Computed properties of RuCrCoGa (F-43m)

This crystal was derived from RuFeCoGa (F-43m) by replacing Fe by Cr.

Our DFT code relaxed the cell in r2SCAN, with our DFT code's soft PAW datasets, plane waves to 500 eV, Gaussian smearing of 0.1 eV. A copy was also relaxed with PBEsol (VASP), the machine-learned potential MACE-MPA-0 and r2SCAN+rVV10 (our DFT code).

Computing times, on virtual CPUs of a shared AMD EPYC server
Method | k-points | One run
r2SCAN (our DFT code) | 10×10×10 | 39 s on 1 CPU
r2SCAN (GPAW) | 10×10×10 | not given
PBEsol (VASP) | 10×10×10 | not given
r2SCAN+rVV10 (our DFT code) | 10×10×10 | 34 s on 1 CPU
r2SCAN-L (VASP) | 10×10×10 | not given
RPA@PBEsol (VASP) | n/a | not given
MACE-MPA-0 | n/a | under 1 s on 1 CPU
PBEsol+DMFT (w2dynamics) | 18×18×18 | not given
One run is the wall time to compute the 4-atom cell from scratch, at fixed geometry with those k-points, plus any analysis of its bands, orbitals and charges, which differs between methods. The RPA's time for a cell covers about twenty starts of its program, on the primitive cell and several k-meshes, which count as one run. DMFT's k-points and times are for primitive cells, which can have fewer atoms, and one run covers its bands and all the iterations of its loop.

r2SCAN tends to overstate a metal's moments. The Fermi velocity is from interpolated bands, which at times puts it 10 to 20% too low. The density of states is a broadened average over interpolated bands, and can be 20% or more from the value at the Fermi level itself. Bulk RuCrCoGa was computed with parallel spins. At its relaxed geometry under PBEsol, one antiparallel start ends about 25 meV per magnetic atom higher, and no other order was tried.

The crystal is cubic, F-43m (No. 216), with a = 5.839 Å. Its sites are Cr 4a (0, 0, 0); Co 4d (1/4, 1/4, 3/4); Ga 4b (0, 0, 1/2); Ru 4c (1/4, 1/4, 1/4).

Property | Method and value
Formation energy (eV/atom) | PBEsol gives −0.136, MACE-MPA-0 gives −0.141, r2SCAN+rVV10 gives −0.147
Spin moment per atom (μB) | PBEsol gives 0.51, r2SCAN+rVV10 gives 0.54
Volume per atom (Å³) | PBEsol gives 12.17, MACE-MPA-0 gives 12.74, r2SCAN+rVV10 gives 12.32
Bulk modulus (GPa) | MACE-MPA-0 gives 181
Density of states at E_F (states/eV per atom) | PBEsol gives 0.60, r2SCAN+rVV10 gives 0.26
Mean Fermi velocity (10⁵ m/s) | PBEsol gives 1.1, r2SCAN+rVV10 gives 2.4

The hybrid HISS in our DFT code has no result, as its electronic state failed the program's own checks. The hybrid HSE06 in our DFT code has no result, as its electronic state failed the program's own checks. Dynamical mean-field theory (PBEsol+DMFT in w2dynamics; U = 7.3 eV and J = 0.88 eV on Co d; U = 4.5 eV and J = 0.7 eV on Cr d; U = 4.7 eV and J = 0.62 eV on Ru d) describes the paramagnet at 600 K. Such results depend on U and J. The paramagnet is a bad metal, in which d electrons of Cr scatter too strongly to form quasiparticles, so it has no mass enhancement. It has unscreened d moments of up to 2.2 μB.

At 0 K, MACE-MPA-0 finds no imaginary vibration in a supercell of 32 atoms. The RPA's numerical error is about 5 meV per atom in a crystal with a clear gap and 15 in one without (40 in a magnetic metal), or at times three times that, so it doesn't resolve smaller differences. Its formation energies count from magnetic elements whose own energies can be 0.1 to 0.2 eV per atom off. In RPA@PBEsol (VASP), at the r2SCAN geometry and so with some strain energy, this crystal's formation energy from the elements is −0.174 eV/atom.